CaRuAl2 (P4/mmm)

CaRuAl2 was built from CaRuGa2 (P4/mmm) by replacing Ga by Al.

r2SCAN: meta-GGA DFT (our DFT code), gave the structure
HSE06: hybrid DFT (our DFT code), relaxed for itself

Computing times, on virtual CPUs of a shared AMD EPYC server
Method | k-points | One run
r2SCAN (our DFT code) | 11×11×5 | 17 s on 1 CPU
SCAN (VASP) | 11×11×5 | not given
HSE06 (our DFT code) | 9×9×4 | 27 s on 2 CPUs
HSE12+SOC (our DFT code) | 9×9×4 | 75 s on 6 CPUs
PBEsol+DMFT (w2dynamics) | 16×16×6 | not given
One run is the wall time to compute the 4-atom cell from scratch, at fixed geometry with those k-points, plus any analysis of its bands, orbitals and charges, which differs between methods. DMFT's k-points and times are for primitive cells, which can have fewer atoms, and one run covers its bands and all the iterations of its loop.

The plasma energy is the unscreened one, from the bands' slopes on the Fermi surface, which was sampled on a fine grid of its own, and not on the k-mesh. It is not the plasmon's energy, which is shifted by transitions between bands. Among metals that have been measured, Drude fits to optical data mostly come within 10% of such values for simple and noble metals. They are up to about 40% lower for transition metals and their compounds, and lower still for strongly correlated ones. The mean over directions is a root mean square. The product ρλ of resistivity and mean free path follows from the Fermi surface alone, which was sampled on a fine grid of its own, and not on the k-mesh. It assumes one mean free path λ for all electrons, and gives neither ρ nor λ by itself. The smaller it is, the less resistivity a thin film's or wire's surfaces add. As a guide to real films it is rough: among metals that have been measured, fits to resistivity against thickness match it for some, and are larger for most, at times tenfold. The mean over directions is a harmonic one. HSE06 tends to make a metal's bands too wide and its moments too large, so a GGA is often nearer to measurement.

Method | Formation energy (eV/atom) | Volume per atom (Å³) | Drude plasma energy (mean over directions), in eV | Resistivity times mean free path, ρλ (mean over directions), in 10⁻¹⁶ Ω m²
r2SCAN | −0.476 | 18.12 | 3.92 | 18.3
HSE06 | −0.532 | 18.08 | n/a | n/a

It has no band gap in r2SCAN, and the states at the Fermi level are mainly Al p and Ru d. It has none in HSE06 or HSE12+SOC either. Dynamical mean-field theory (PBEsol+DMFT in w2dynamics; U = 4.7 eV and J = 0.62 eV on Ru d) describes the paramagnet at 600 K. Such results depend on U and J. The paramagnet is a Fermi liquid. It has a mass enhancement of 1.0 and no large unscreened d moment.

At 0 K, PBEsol in our DFT code finds an imaginary vibration in a supercell of 128 atoms, which may only come from too few k-points, though SOGGA11 in the program VASP finds no imaginary vibration at the zone centre.

data_CaRuAl2
_symmetry_space_group_name_H-M 'P4/mmm'
_symmetry_Int_Tables_number 123
_cell_length_a 3.115
_cell_length_b 3.115
_cell_length_c 7.468
_cell_angle_alpha 90
_cell_angle_beta 90
_cell_angle_gamma 90
loop_
_atom_site_label
_atom_site_fract_x
_atom_site_fract_y
_atom_site_fract_z
Ca1 0 0 0
Al1 0.5 0.5 0.3196
Ru1 0 0 0.5